Hg2ZnSe3 (I-4m2)

Hg2ZnSe3 was modelled from Cd2ZnTe3 (I-4m2; itself made from CdTe by substitution) by replacing Cd by Hg, then replacing Te by Se.

Structure relaxed by PBEsol in the program VASP. Also run on that structure: the hybrid PBE0 (PySCF). Relaxed separately: the machine-learned potential PET-OMat-S+D3(BJ) and PBE (GPAW).

Computing times, on virtual CPUs of a shared server
Method | k-points | One run
PBEsol (VASP) | 6×6×6 | not given
PBE (GPAW) | 6×6×6 | 5.5 min on 4 CPUs
r2SCAN (VASP) | 6×6×6 | not given
PBE0 (PySCF) | 3×3×3 | not given
PET-OMat-S+D3(BJ) | n/a | under 1 s on 1 CPU
One run is the wall time to compute the 6-atom cell from scratch, at fixed geometry with those k-points, plus any analysis of its bands, orbitals and charges, which differs between methods.

Spin-orbit coupling is left out of the properties listed below, though the crystal holds Hg.

Tetragonal, I-4m2 (No. 119), with a = 4.205 Å, c = 18.092 Å
Zn 2a (0, 0, 0)
Hg 4e (0, 0, 0.3388)
Se 2d (1/2, 0, 1/4), 4f (0, 1/2, 0.0719)

Zn has 4 Se at 2.47 Å; Hg has 4 Se at 2.65 Å.

Property | Method and value
Band gap (eV) | PBEsol gives 0.00, PBE0 gives 0.83, PBE gives 0.00
Formation energy (eV/atom) | PBEsol gives −0.338, PET-OMat-S+D3(BJ) gives −0.305, PBE gives −0.385
Volume per atom (Å³) | PBEsol gives 26.66, PET-OMat-S+D3(BJ) gives 27.07, PBE gives 28.15
Bulk modulus (GPa) | PBEsol gives 55, PET-OMat-S+D3(BJ) gives 52
Highest TO phonon at Γ (cm⁻¹) | PBEsol gives 199, PET-OMat-S+D3(BJ) gives 199

It has no band gap in PBEsol. The force field Stillinger-Weber disagrees on the highest TO phonon at Γ, giving 305 cm⁻¹.

At 0 K, PBEsol finds no imaginary vibration at the zone centre, though local-orbital PBE in the program CP2K finds it unstable, with imaginary vibration at the zone centre (down to 62i cm⁻¹).